Relaxed structures: HfC

The crystal structure of HfC was changed from P63mc (form 1) to zinc blende, P63mc (form 2) or wurtzite. The composition was held, and the atoms and the lattice relaxed within each structure's symmetry.

HfC (P63mc), started as P63mc (form 2), relaxed in PBE (VASP):
{"group": "P6_3mc", "cell": {"a": 3.614, "c": 16.851}, "sites": [["C", "2a", 0, 0, 0.3744], ["C", "2b", "1/3", "2/3", 0.0362], ["C", "2b", "1/3", "2/3", 0.7072], ["Hf", "2a", 0, 0, 0.0016], ["Hf", "2b", "1/3", "2/3", 0.1664], ["Hf", "2b", "1/3", "2/3", 0.8373]]}
